Crystal record: VSn2S4Se2 (C2/m)

VSn2S4Se2 was derived from TaSn2S4Se2 (C2/m; itself made from SnS2 by substitution) by replacing Ta by V.

Method
Our DFT code relaxed the cell in rVV10, with our DFT code's soft PAW datasets, plane waves to 420 eV, Gaussian smearing of 0.1 eV. That geometry also served for the hybrid HSE06 (our DFT code) and r2SCAN+rVV10 (VASP).

Computing times, on virtual CPUs of a shared AMD EPYC server
Method | k-points | One run
rVV10 (our DFT code) | 8×8×4 | 2.1 min on 1 CPU
r2SCAN+rVV10 (VASP) | 8×8×4 | not given
HSE06 (our DFT code) | 8×8×4 | 3.1 min on 12 CPUs
PBEsol+DMFT (w2dynamics) | 10×10×4 | not given
One run is the wall time to compute the 9-atom cell from scratch, at fixed geometry with those k-points, plus any analysis of its bands, orbitals and charges, which differs between methods. DMFT's k-points and times are for primitive cells, which can have fewer atoms, and one run covers its bands and all the iterations of its loop.

A machine-learned potential finds that this structure, once disturbed, distorts and gains at least 6 meV per atom. The formation energy's elemental references include the S8 molecule. HSE06 tends to make a metal's bands too wide and its moments too large, so a GGA is often nearer to measurement. The density of states is a broadened average over interpolated bands, and can be 20% or more from the value at the Fermi level itself. Bulk VSn2S4Se2 was computed with parallel spins. At its relaxed geometry under rVV10, the lower of two antiparallel starts ends within 15 meV per magnetic atom, so the true order is left open. The geometry comes from the rVV10 functional, which tends to make lattice constants too large, by up to about 3%.

Structure
The crystal is monoclinic (C2/m). Its primitive cell in POSCAR format:
VSn2S4Se2
1.0
0 -3.6374 0
-6.6954 1.8187 -0.311
2.1683 0 -8.4594
S Se Sn V
4 2 2 1
Direct
0.3077 0.6155 0.3563
0.6923 0.3845 0.6437
0.3738 0.7477 0.9778
0.6262 0.2523 0.0222
0.0114 0.0228 0.2948
0.9886 0.9772 0.7052
0.6684 0.3368 0.3274
0.3316 0.6632 0.6726
0 0 0

Properties
Formation energy (eV/atom): rVV10 gives −0.495
Spin moment per atom (μB): rVV10 gives 0.11, HSE06 gives 0.12, r2SCAN+rVV10 gives 0.12
Volume per atom (Å³): rVV10 gives 23.16
Density of states at E_F (states/eV per atom): rVV10 gives 0.57, HSE06 gives 0.24, r2SCAN+rVV10 gives 0.46

It has no band gap in rVV10. It has none in HSE06 either. Dynamical mean-field theory (PBEsol+DMFT in w2dynamics; U = 4.9 eV and J = 0.64 eV on V d; a static U of 3 eV on S p and 3 eV on Se p) describes the paramagnet at 600 K. Such results depend on U and J, and some true Mott insulators stay metals. The paramagnet is a metal whose quasiparticles are damped, so its mass enhancement is rough. It has a mass enhancement of 2.0 and unscreened d moments of up to 1.2 μB.